Sr2Pt2SbAs3 (Amm2)

This crystal was modelled from BaPtAs2 (Cmcm) by replacing Ba by Sr, then replacing 25% of the As by Sb in an ordered pattern.

r2SCAN: meta-GGA DFT (VASP), gave the structure
PBEsol: plane-wave DFT (VASP), relaxed for itself
PET-OMat-S: machine-learned potential, relaxed for itself

Computing times, on virtual CPUs of a shared AMD EPYC server
Method | k-points | One run
r2SCAN (VASP) | 9×9×8 | 3.5 min on 12 CPUs
PBEsol (VASP) | 9×9×8 | 2.3 min on 6 CPUs
PET-OMat-S | n/a | under 1 s on 1 CPU
One run is the wall time to compute the 8-atom cell from scratch, at fixed geometry with those k-points, plus any analysis of its bands, orbitals and charges, which differs between methods.

The density of states is a broadened average over interpolated bands, and can be 20% or more from the value at the Fermi level itself.

Formation energy (eV/atom): r2SCAN gives −0.897, PBEsol gives −0.805, PET-OMat-S gives −0.784
Volume per atom (Å³): r2SCAN gives 23.47, PBEsol gives 22.92, PET-OMat-S gives 23.98
Density of states within 0.4 eV of E_F (states/eV per atom): r2SCAN gives 0.31, PBEsol gives 0.33

It has no band gap in r2SCAN, and the states at the Fermi level are mainly Pt d and As p.

At 0 K, PET-OMat-S finds a vibration that is very soft or unstable.

The crystal is orthorhombic (Amm2). Its primitive cell in extended XYZ format, in Å:
8
Lattice="2.3009 -8.6791 0 2.3009 8.6791 0 0 0 4.7009" pbc="T T T"
Sb 2.301 -0.675 1.175
As 2.301 0.762 3.526
As 2.301 4.28 1.175
As 2.301 -4.318 3.526
Sr 2.301 -6.747 1.175
Sr 2.301 6.75 3.526
Pt 2.301 -3.327 1.175
Pt 2.301 3.276 3.526